Computed properties of YPd6Al (P4/mmm)

YPd6Al was modelled from YPd6Ga (P4/mmm) by replacing Ga by Al.

r2SCAN: meta-GGA DFT (our DFT code), gave the structure
HSE06: hybrid DFT (our DFT code), at the r2SCAN geometry
PBEsol: plane-wave DFT (our DFT code), relaxed for itself
MACE-MPA-0: machine-learned potential, relaxed for itself

Computing times, on virtual CPUs of a shared AMD EPYC server
Method | k-points | One run
r2SCAN (our DFT code) | 10×10×5 | 65 s on 1 CPU
PBEsol (our DFT code) | 10×10×5 | 39 s on 1 CPU
r2SCAN-L (VASP) | 10×10×5 | not given
r2SCAN+rVV10 (VASP) | 10×10×5 | not given
HSE06 (our DFT code) | 8×8×4 | 53 s on 6 CPUs
HSE12s (our DFT code) | 8×8×4 | 59 s on 6 CPUs
MACE-MPA-0 | n/a | under 1 s on 1 CPU
One run is the wall time to compute the 8-atom cell from scratch, at fixed geometry with those k-points, plus any analysis of its bands, orbitals and charges, which differs between methods.

The resistivity is only the part that phonons cause in a perfect, ordered crystal, by the Boltzmann equation with harmonic phonons and no thermal expansion. In tests, half of 74 compounds measured 1.1 to 2 times r2SCAN's value, or 1.2 to 2.1 times PBEsol's, in part from their defects. A quarter measured more, carbides often several times as much, and a few about a third less than was computed. The mean over directions is the inverse of the mean conductivity, and is near a polycrystal's value. HSE06 tends to make a metal's bands too wide and its moments too large, so a GGA is often nearer to measurement. The density of states is a broadened average over interpolated bands, and can be 20% or more from the value at the Fermi level itself.

The crystal is tetragonal, P4/mmm (No. 123), with a = 4.043 Å, c = 7.762 Å. Its sites are Al 1b (0, 0, 1/2); Y 1a (0, 0, 0); Pd 1c (1/2, 1/2, 0), 1d (1/2, 1/2, 1/2), 4i (0, 1/2, 0.270).

Property | r2SCAN | HSE06 | PBEsol | MACE-MPA-0
Formation energy (eV/atom) | −0.748 | n/a | −0.738 | −0.733
Volume per atom (Å³) | 15.86 | n/a | 15.50 | 16.50
Resistivity from phonons at 300 K (mean over directions), in μΩ cm | 24.9 | n/a | 22.9 | n/a
Bulk modulus (GPa) | n/a | n/a | 164 | 137
Density of states at E_F (states/eV per atom) | 0.64 | 0.41 | 0.72 | n/a
Shear modulus (GPa) | n/a | n/a | 55 | 48

It has no band gap in r2SCAN, and the states at the Fermi level are mainly Pd d. It has none in HSE06 or HSE12s either.

At 0 K, r2SCAN finds no imaginary vibration in a supercell of 144 atoms.